Relaxed structures: LiNbS3

Films of LiNbS3 with (11-20) faces were cut to different thicknesses. Each has the bulk's composition, and bare surfaces. The in-plane lattice was held at the bulk's, and all atoms relaxed.

The (11-20) surface of LiNbS3 (R-3), 6.1 Å film, relaxed in PBEsol (GPAW):
20
Lattice="9.1668 -0.0082 0 -0.9059 6.7361 0 0 0 18.3329" pbc="T T F"
S 2.256 2.492 6.175
S 5.127 5.529 6.327
S 8.129 1.344 6.914
Li 5.495 1.202 7.713
Nb 1.185 1.326 7.694
S 0.027 5.622 7.78
Nb 6.754 5.874 7.764
Li 2.202 4.312 7.947
S 6.655 3.47 8.632
S 3.35 0.596 8.856
S 0.78 2.768 9.477
S 5.737 6.621 9.701
Li 1.022 5.788 10.386
Nb 2.946 2.038 10.639
Li 7.802 2.154 10.62
Nb 5.638 4.218 10.569
S 3.198 4.478 10.553
S 5.169 2.011 11.419
S 7.264 4.563 12.006
S 1.874 0.871 12.157

The (11-20) surface of LiNbS3 (R-3), 9.2 Å film, relaxed in PBEsol (GPAW):
30
Lattice="9.1668 -0.0082 0 -0.9059 6.7361 0 0 0 21.405" pbc="T T F"
S 5.222 5.724 6.234
S 2.447 2.223 6.303
S 8.198 1.357 6.912
Li 4.001 3.915 7.438
Li 5.722 1.169 7.543
Nb 1.125 1.165 7.757
S 0.043 5.524 7.914
Nb 6.764 5.681 7.866
S 6.443 3.502 8.65
S 3.562 0.862 8.849
S 6.707 0.041 9.651
S 3.203 4.406 9.742
S 0.579 2.27 9.782
Li 0.694 4.757 10.272
Nb 2.901 2.118 10.596
Nb 5.36 4.61 10.809
Li 7.566 1.971 11.133
S 7.682 4.457 11.623
S 5.058 2.322 11.663
S 1.554 6.686 11.754
S 4.699 5.866 12.556
S 1.817 3.226 12.755
Nb 1.497 1.046 13.539
S 8.218 1.204 13.491
Nb 7.136 5.562 13.648
Li 2.539 5.559 13.862
Li 4.26 2.813 13.967
S 0.063 5.37 14.492
S 5.814 4.505 15.102
S 3.039 1.004 15.171

The (11-20) surface of LiNbS3 (R-3), 12.3 Å film, relaxed in PBEsol (GPAW):
40
Lattice="9.1668 -0.0082 0 -0.9059 6.7361 0 0 0 24.4771" pbc="T T F"
S 2.188 2.377 6.126
S 4.969 5.64 6.516
S 8.102 1.317 6.971
Li 2.614 4.593 7.232
Nb 1.129 1.224 7.683
Li 5.669 1.32 7.72
S 0.041 5.552 7.781
Nb 6.707 5.756 7.914
S 3.47 0.788 8.763
S 6.597 3.548 8.79
S 0.659 2.464 9.632
S 3.215 4.413 9.694
S 6.765 -0.006 9.806
Li 0.644 4.978 10.255
Nb 2.836 1.919 10.648
Li 7.577 2.215 10.72
Nb 5.242 4.456 10.743
S 5.046 2.241 11.598
S 7.692 4.513 11.761
S 2.334 0.063 11.904
S 1.797 3.301 12.573
S 4.7 5.579 12.716
S 8.251 1.115 12.879
Nb 7.15 5.636 13.734
Li 5.72 1.141 13.757
Nb 1.295 1.445 13.829
Li 2.581 5.122 14.222
S 6.532 3.362 14.671
S 3.471 0.9 14.845
S 0.01 5.687 14.783
S 0.66 2.575 15.714
S 5.795 6.544 15.687
Nb 5.685 4.336 16.563
S 3.184 4.548 16.696
Li 7.628 2.036 16.757
Nb 3.001 2.14 16.795
Li 0.611 5.507 17.245
S 5.195 2.038 17.506
S 7.422 4.451 17.961
S 1.943 0.987 18.352
